Relaxed structures: CaMg2Ag2

Biaxial strain was applied to CaMg2Ag2 in the (100) plane. Positive strain is tensile. Indices refer to the conventional cell of the ordered crystal (I4/mmm). The atoms and the rest of the lattice relaxed, so that the only stress is the imposed one.

CaMg2Ag2 (I4/mmm), relaxed in N12 (VASP):
{"group": "I4/mmm", "cell": {"a": 4.266, "c": 12.651}, "sites": [["Ag", "4e", 0, 0, 0.3925], ["Ca", "2a", 0, 0, 0], ["Mg", "4d", 0, 0.5, 0.25]]}

CaMg2Ag2 (I4/mmm), relaxed in vdW-DF2 (SIESTA):
{"group": "I4/mmm", "cell": {"a": 4.368, "c": 12.876}, "sites": [["Ag", "4e", 0, 0, 0.3906], ["Ca", "2a", 0, 0, 0], ["Mg", "4d", 0, 0.5, 0.25]]}

CaMg2Ag2 (I4/mmm), -1% biaxial strain in the (100) plane, relaxed in r2SCAN (our DFT code) (doubtful: the k-mesh, or the interpolation on it, may be too coarse):
{"group": "Immm", "cell": {"a": 4.26, "b": 4.364, "c": 12.436}, "sites": [["Ag", "4i", 0, 0, 0.3917], ["Ca", "2a", 0, 0, 0], ["Mg", "4j", 0, 0.5, 0.252]]}

CaMg2Ag2 (I4/mmm), -1% biaxial strain in the (100) plane, relaxed in HSE06 (our DFT code) (doubtful: the k-mesh, or the interpolation on it, may be too coarse):
{"group": "Immm", "cell": {"a": 4.272, "b": 4.428, "c": 12.694}, "sites": [["Ag", "4i", 0, 0, 0.3919], ["Ca", "2a", 0, 0, 0], ["Mg", "4j", 0, 0.5, 0.2532]]}

CaMg2Ag2 (I4/mmm), +1% biaxial strain in the (100) plane, relaxed in r2SCAN (our DFT code) (doubtful: the k-mesh, or the interpolation on it, may be too coarse):
{"group": "Immm", "cell": {"a": 4.248, "b": 4.346, "c": 12.687}, "sites": [["Ag", "4i", 0, 0, 0.3927], ["Ca", "2a", 0, 0, 0], ["Mg", "4j", 0, 0.5, 0.252]]}

CaMg2Ag2 (I4/mmm), +1% biaxial strain in the (100) plane, relaxed in PBEsol (our DFT code) (doubtful: the k-mesh, or the interpolation on it, may be too coarse):
{"group": "Immm", "cell": {"a": 4.205, "b": 4.307, "c": 12.642}, "sites": [["Ag", "4i", 0, 0, 0.3931], ["Ca", "2a", 0, 0, 0], ["Mg", "4j", 0, 0.5, 0.2522]]}

CaMg2Ag2 (I4/mmm), +1% biaxial strain in the (100) plane, relaxed in HSE06 (our DFT code) (doubtful: the k-mesh, or the interpolation on it, may be too coarse):
{"group": "Immm", "cell": {"a": 4.215, "b": 4.358, "c": 12.95}, "sites": [["Ag", "4i", 0, 0, 0.3931], ["Ca", "2a", 0, 0, 0], ["Mg", "4j", 0, 0.5, 0.2529]]}

CaMg2Ag2 (I4/mmm), +2% biaxial strain in the (100) plane, relaxed in r2SCAN (our DFT code) (doubtful: the k-mesh, or the interpolation on it, may be too coarse):
{"group": "Immm", "cell": {"a": 4.176, "b": 4.389, "c": 12.813}, "sites": [["Ag", "4i", 0, 0, 0.3932], ["Ca", "2a", 0, 0, 0], ["Mg", "4j", 0, 0.5, 0.2544]]}

CaMg2Ag2 (I4/mmm), +2% biaxial strain in the (100) plane, relaxed in PBEsol (our DFT code) (doubtful: the k-mesh, or the interpolation on it, may be too coarse):
{"group": "Immm", "cell": {"a": 4.124, "b": 4.349, "c": 12.767}, "sites": [["Ag", "4i", 0, 0, 0.3937], ["Ca", "2a", 0, 0, 0], ["Mg", "4j", 0, 0.5, 0.255]]}

CaMg2Ag2 (I4/mmm), +2% biaxial strain in the (100) plane, relaxed in N12 (VASP):
{"group": "Immm", "cell": {"a": 4.118, "b": 4.351, "c": 12.906}, "sites": [["Ag", "4i", 0, 0, 0.3934], ["Ca", "2a", 0, 0, 0], ["Mg", "4j", 0, 0.5, 0.2552]]}

CaMg2Ag2 (I4/mmm), +2% biaxial strain in the (100) plane, relaxed in HSE06 (our DFT code) (doubtful: the k-mesh, or the interpolation on it, may be too coarse):
{"group": "Immm", "cell": {"a": 4.157, "b": 4.402, "c": 13.079}, "sites": [["Ag", "4i", 0, 0, 0.3935], ["Ca", "2a", 0, 0, 0], ["Mg", "4j", 0, 0.5, 0.2551]]}

CaMg2Ag2 (I4/mmm), +2% biaxial strain in the (100) plane, relaxed in vdW-DF2 (SIESTA):
{"group": "Immm", "cell": {"a": 4.244, "b": 4.455, "c": 13.134}, "sites": [["Ag", "4i", 0, 0, 0.3915], ["Ca", "2a", 0, 0, 0], ["Mg", "4j", 0, 0.5, 0.255]]}

CaMg2Ag2 (I4/mmm), +2% biaxial strain in the (100) plane, other dimensions held, relaxed in r2SCAN (our DFT code):
{"group": "Immm", "cell": {"a": 4.303, "b": 4.389, "c": 12.813}, "sites": [["Ag", "4i", 0, 0, 0.3927], ["Ca", "2a", 0, 0, 0], ["Mg", "4j", 0, 0.5, 0.2516]]}

CaMg2Ag2 (I4/mmm), +2% biaxial strain in the (100) plane, other dimensions held, relaxed in PBEsol (our DFT code):
{"group": "Immm", "cell": {"a": 4.264, "b": 4.349, "c": 12.767}, "sites": [["Ag", "4i", 0, 0, 0.3931], ["Ca", "2a", 0, 0, 0], ["Mg", "4j", 0, 0.5, 0.2518]]}

CaMg2Ag2 (I4/mmm), +2% biaxial strain in the (100) plane, other dimensions held, relaxed in HSE06 (our DFT code):
{"group": "Immm", "cell": {"a": 4.315, "b": 4.402, "c": 13.079}, "sites": [["Ag", "4i", 0, 0, 0.3929], ["Ca", "2a", 0, 0, 0], ["Mg", "4j", 0, 0.5, 0.2516]]}
